Sb3Ga2P5 (R3m)

This crystal was built from In3Ga2P5 (R3m; itself made from InP by substitution) by replacing In by Sb.

Method
Structure relaxed by PBEsol in the program VASP. Relaxed separately: the machine-learned potential PET-OMat-S.

Computing times, on virtual CPUs of a shared server
Method | k-points | One run
PBEsol (VASP) | 10×10×10 | 3.1 min on 8 CPUs
PET-OMat-S | n/a | under 1 s on 1 CPU
One run is the wall time to compute the 10-atom cell from scratch, at fixed geometry with those k-points, plus any analysis of its bands, orbitals and charges, which differs between methods.

The cell's proportions changed by 30% as it relaxed. A machine-learned potential finds that this structure, once disturbed, distorts and gains at least 72 meV per atom. The density of states is a broadened average over interpolated bands, and can be 20% or more from the value at the Fermi level itself. The formation energy's elemental references include orthorhombic P.

Structure
The crystal is trigonal (R3m). Its primitive cell in POSCAR format:
Sb3Ga2P5
1.0
1.8952 0 3.2825
3.7903 0 0
-1.8952 20.1591 1.0942
P Ga Sb
5 2 3
Direct
0.953 0.0941 0.1411
0.5444 0.9112 0.3668
0.1387 0.7226 0.5839
0.7531 0.4939 0.7408
0.3672 0.2656 0.8984
0.7926 0.4148 0.6223
0.4071 0.1859 0.7788
0.0105 0.9791 0.9686
0.5963 0.8075 0.2112
0.1873 0.6254 0.4381

Properties
Property | Method and value
Formation energy (eV/atom) | PBEsol gives 0.066, PET-OMat-S gives 0.020
Volume per atom (Å³) | PBEsol gives 25.08, PET-OMat-S gives 28.08
Density of states at E_F (states/eV per atom) | PBEsol gives 0.28

It has no band gap in PBEsol, and the states at the Fermi level are mainly P p and Sb p.

Stability
At 0 K, PET-OMat-S finds a vibration that is very soft or unstable. In PBEsol it is unstable against its elements.